Magnetic moments of Ba3Nb2CrO9 (P-3m1)

The starting structure is that of Ba3MnNb2O9 (P-3m1), with Mn replaced by Cr.

Method
VASP relaxed the atoms and the lattice in PBE+U, with PBE PAW potentials (O, Cr_pv, Nb_pv, Ba_sv_GW), a 520 eV cutoff, Gaussian smearing of 0.05 eV, U = 3.7 eV on Cr d and 5×5×3 k-points along the computed cell's own vectors. r2SCAN was run once at that geometry, with no U, from the same starting spins. Its potential for Cr has the 3p shell in the core. The spins are collinear and spin–orbit coupling is left out, so no moment has an orbital part. An atom's moment is the part within a sphere round it, so the atoms' moments needn't add up to the cell's. In a test, such moments on V to Ni lay typically 0.2 to 0.4 μB from measured ordered moments.

Computing times, on virtual CPUs of a shared server
Method | k-points | Work | Runs | Total CPU time
PBE+U (VASP) | 5×5×3 | 1 cell of 15 atoms, relaxed | 9 | 70 min
r2SCAN (VASP) | 5×5×3 | 1 cell of 15 atoms, fixed geometry | 1 | 15 min
A total includes any relaxation, mostly from another method's geometry, and further runs for band edges, spin states, other properties or references, whose cells and meshes can differ.

In a metal, r2SCAN tends to overstate moments. The PBE+U formation energy is against the pure elements, each relaxed by the same method but with no U on Cr. It includes the fitted corrections of Wang et al. (2021) that the Materials Project uses: −0.687 eV for each O and −1.999 eV for each Cr. In a test on known compounds, such values lay typically 0.05 eV per atom from measured enthalpies, and over 0.18 in one case of ten. It doesn't show whether the crystal is stable against other compounds.

Results
Property | Method and value
Net spin moment of the 15-atom cell | PBE+U gives 2.00 μB, r2SCAN gives 2.00 μB
Formation energy | PBE+U gives −3.127 eV/atom
Volume | PBE+U gives 13.79 Å³ per atom

In PBE+U the state given has antiparallel spins that don't cancel, and no gap or one of under 0.1 eV. Its spins started with sizes of 4 μB on Cr and 0.6 μB on Nb. The crystal was first relaxed from a start with parallel spins, and two other patterns of signs were then tried at that geometry. Both ended with much the same moments as the first. An order that wasn't tried may lie lower. The relaxation kept the symmetry of the atoms and their starting spins. Any distortions of under 0.02 Å were then averaged out.

Structure
The crystal is trigonal, P-3m1 (No. 164), with a = 5.798 Å, c = 7.106 Å. These and the sites are of the conventional cell, and the computed one has 15 atoms.

Element | Site | Position | Spin moment in PBE+U (μB) | Spin moment in r2SCAN (μB)
O | 3e | 0, 1/2, 0 | 0.01 | 0.02
O | 6i | 0.1664, 0.3328, 0.3332 | −0.01 | 0.01
Cr | 1b | 0, 0, 1/2 | 2.79 | 2.65
Nb | 2d | 1/3, 2/3, 0.1745 | −0.38 | −0.37
Ba | 1a | 0, 0, 0 | 0.00 | 0.00
Ba | 2d | 2/3, 1/3, 0.3367 | 0.00 | 0.00